Computed properties of Hf2TiSnS8 (Pm)

The starting structure is that of SnS2 (P-3m1), with 1/2 of the Sn replaced by Hf and 1/4 of the Sn replaced by Ti in one ordered arrangement.

GPAW relaxed the cell in PBE+D3(BJ), with GPAW's PBE PAW data sets, plane waves to 550 eV, Gaussian smearing of 0.02 eV, D3(BJ) dispersion. That geometry also served for the hybrid HSE03 (VASP) and LDA (VASP).

Computing times, on virtual CPUs of a shared server
Method | k-points | One run
PBE+D3(BJ) (GPAW) | 5×7×2 | 2.8 min on 6 CPUs
LDA (VASP) | 5×7×2 | not given
HSE03 (VASP) | 3×4×1 | not given
One run is the wall time to compute the 12-atom cell from scratch, at fixed geometry with those k-points, plus any analysis of its bands, orbitals and charges, which differs between methods.

The formation energy's elemental references include the S8 molecule.

The crystal is monoclinic, Pm (No. 6), with a = 5.721 Å, b = 3.566 Å, c = 12.437 Å, β = 90.7°. Its sites are S 1b (0.263, 1/2, 0.0774), 1a (0.756, 0, 0.1646), 1a (0.271, 0, 0.3328), 1b (0.752, 1/2, 0.4142), 1b (0.246, 1/2, 0.5972), 1a (0.743, 0, 0.6745), 1a (0.233, 0, 0.8254), 1b (0.739, 1/2, 0.9133); Ti 1b (0.973, 1/2, 0.7555); Sn 1a (0.005, 0, 0.5035); Hf 1a (0.002, 0, 0.9952), 1b (0.019, 1/2, 0.2466). Hf has 6 S at 2.50 to 2.60 Å; Ti has 6 S at 2.39 to 2.53 Å; Sn has 6 S at 2.53 to 2.63 Å.

Property | Method and value
Band gap (eV) | PBE+D3(BJ) gives 0.21, HSE03 gives 0.77, LDA gives 0.07
Formation energy (eV/atom) | PBE+D3(BJ) gives −1.307
Volume per atom (Å³) | PBE+D3(BJ) gives 21.14